Relaxed structures: TiSn3S7Se

In TiSn3S7Se, one Sn atom in 6 (next to 6 S) was replaced by Al, In or Bi. All runs used one cell of 24 atoms, in which the atoms and the lattice relaxed.

Al substituting for Sn (next to 6 S) in TiSn3S7Se (Cm), 1 in 6, relaxed in r2SCAN (VASP):
24
Lattice="-2.1855 -3.7471 -5.8235 -2.1855 3.7471 -5.8235 10.3623 -3.7471 -5.6304" pbc="T T T"
S 5.057 -1.752 -13.779
S -0.091 0 -10.853
S 6.123 -3.747 -10.791
S 6.102 0 -10.759
S 2.96 -1.757 -10.71
Ti 8.171 -3.747 -9.54
Sn -1.19 -1.863 -9.415
Sn 5.095 -5.607 -9.302
Sn 5.095 -1.887 -9.302
Ti 1.787 0 -9.334
S 7.243 -1.995 -7.956
S 4.079 -3.747 -7.874
S 0.922 -1.719 -7.929
S -2.091 0 -7.949
S 0.922 1.719 -7.929
Se 3.954 0 -7.767
Al -0.094 0 -6.529
Sn 6.202 -3.747 -6.418
S -1.095 -1.722 -5.12
S 1.891 0 -5.096
S -1.095 1.722 -5.12
S 5.145 -1.99 -4.887
Sn 0.996 -1.884 -3.591
Se -0.181 0 -2.103

Al substituting for Sn (next to 6 S) in TiSn3S7Se (Cm), 1 in 6, relaxed in PBEsol (VASP):
24
Lattice="-2.1751 -3.7305 -5.7637 -2.1751 3.7305 -5.7637 10.1877 -3.7305 -5.5256" pbc="T T T"
S 4.973 -1.748 -13.603
S -0.129 0 -10.769
S 5.981 -3.731 -10.676
S 2.851 -1.758 -10.569
S 6.012 0 -10.62
Ti 7.991 -3.731 -9.442
Sn -1.201 -1.865 -9.293
Ti 1.69 0 -9.26
Sn 4.985 -5.591 -9.154
Sn 4.985 -1.87 -9.154
S 7.148 -1.983 -7.839
S 0.917 -1.726 -7.821
S -2.113 0 -7.843
S 0.917 1.726 -7.821
S 3.953 -3.731 -7.746
Se 3.828 0 -7.618
Al -0.11 0 -6.457
Sn 6.092 -3.731 -6.317
S -1.108 -1.732 -5.072
S 1.883 0 -5.056
S -1.108 1.732 -5.072
S 5.026 -1.972 -4.805
Sn 0.974 -1.865 -3.529
Se -0.226 0 -2.045

In substituting for Sn (next to 6 S) in TiSn3S7Se (Cm), 1 in 6, relaxed in r2SCAN (VASP):
24
Lattice="-2.0963 -3.7309 -6.0855 -2.0963 3.7309 -6.0855 10.2581 -3.7309 -6.0009" pbc="T T T"
S 5.124 -1.727 -14.464
S -0.07 0 -11.356
S 6.115 -3.731 -11.28
S 3.017 -1.728 -11.318
S 6.116 0 -11.268
Ti 8.131 -3.731 -10.017
Ti 1.843 0 -9.981
Sn 5.081 -5.608 -9.79
Sn -1.094 -1.883 -9.832
Sn 5.081 -1.854 -9.79
S 1.088 -1.77 -8.498
S 1.088 1.77 -8.498
S 7.22 -2.004 -8.379
S -2.057 0 -8.404
S 4.087 -3.731 -8.347
Se 3.96 0 -8.233
In 0.015 0 -6.851
Sn 6.189 -3.731 -6.802
S 5.113 -2.003 -5.232
S -1.107 -1.781 -5.204
S 2.004 0 -5.224
S -1.107 1.781 -5.204
Sn 1.003 -1.848 -3.747
Se -0.12 0 -2.173

In substituting for Sn (next to 6 S) in TiSn3S7Se (Cm), 1 in 6, relaxed in PBEsol (VASP):
24
Lattice="-2.0672 -3.7116 -6.0308 -2.0672 3.7116 -6.0308 10.0809 -3.7116 -5.9348" pbc="T T T"
S 5.075 -1.717 -14.335
S -0.093 0 -11.283
S 5.982 -3.712 -11.206
S 2.934 -1.724 -11.211
S 6.049 0 -11.149
Ti 7.962 -3.712 -9.968
Ti 1.778 0 -9.913
Sn 4.985 -5.588 -9.676
Sn -1.083 -1.881 -9.723
Sn 4.985 -1.835 -9.676
S 1.105 -1.772 -8.411
S 1.105 1.772 -8.411
S 7.142 -1.994 -8.304
S -2.06 0 -8.309
S 3.98 -3.712 -8.249
Se 3.849 0 -8.11
In 0.016 0 -6.784
Sn 6.098 -3.712 -6.732
S 5.001 -1.987 -5.18
S -1.111 -1.792 -5.169
S 2.003 0 -5.178
S -1.111 1.792 -5.169
Sn 0.984 -1.831 -3.692
Se -0.164 0 -2.122

Bi substituting for Sn (next to 6 S) in TiSn3S7Se (Cm), 1 in 6, relaxed in r2SCAN (VASP):
24
Lattice="-2.1433 -3.7204 -6.1347 -2.1433 3.7204 -6.1347 10.4105 -3.7204 -6.0228" pbc="T T T"
S 5.152 -1.741 -14.559
S 3.056 -1.735 -11.405
S -0.104 0 -11.404
S 6.162 0 -11.352
S 6.216 -3.72 -11.309
Ti 1.912 0 -10.116
Ti 8.207 -3.72 -9.967
Sn -1.134 -1.879 -9.897
Sn 5.149 -5.598 -9.845
Sn 5.149 -1.842 -9.845
S 1.085 -1.795 -8.624
S 1.085 1.795 -8.624
S -2.194 0 -8.527
S 4.16 -3.72 -8.404
S 7.296 -1.98 -8.424
Se 3.974 0 -8.335
Bi 0.007 0 -6.904
Sn 6.27 -3.72 -6.843
S 5.199 -1.986 -5.271
S -1.145 -1.784 -5.198
S 2.11 0 -5.19
S -1.145 1.784 -5.198
Sn 1.01 -1.841 -3.763
Se -0.115 0 -2.209

Bi substituting for Sn (next to 6 S) in TiSn3S7Se (Cm), 1 in 6, relaxed in PBEsol (VASP):
24
Lattice="-2.089 -3.6987 -6.1299 -2.089 3.6987 -6.1299 10.1808 -3.6987 -6.0298" pbc="T T T"
S 5.104 -1.715 -14.565
S 6.047 -3.699 -11.353
S 2.976 -1.706 -11.413
S -0.126 0 -11.432
S 6.098 0 -11.317
Ti 8.009 -3.699 -10.066
Ti 1.807 0 -10.104
Sn -1.109 -1.871 -9.874
Sn 5.032 -5.569 -9.838
Sn 5.032 -1.828 -9.838
S 1.151 -1.793 -8.64
S 1.151 1.793 -8.64
S -2.18 0 -8.526
S 4.037 -3.699 -8.406
S 7.193 -1.984 -8.435
Se 3.879 0 -8.285
Bi 0.047 0 -6.89
Sn 6.162 -3.699 -6.842
S 5.065 -1.993 -5.283
S -1.159 -1.787 -5.197
S -1.159 1.787 -5.197
S 2.137 0 -5.127
Sn 0.98 -1.828 -3.745
Se -0.145 0 -2.172
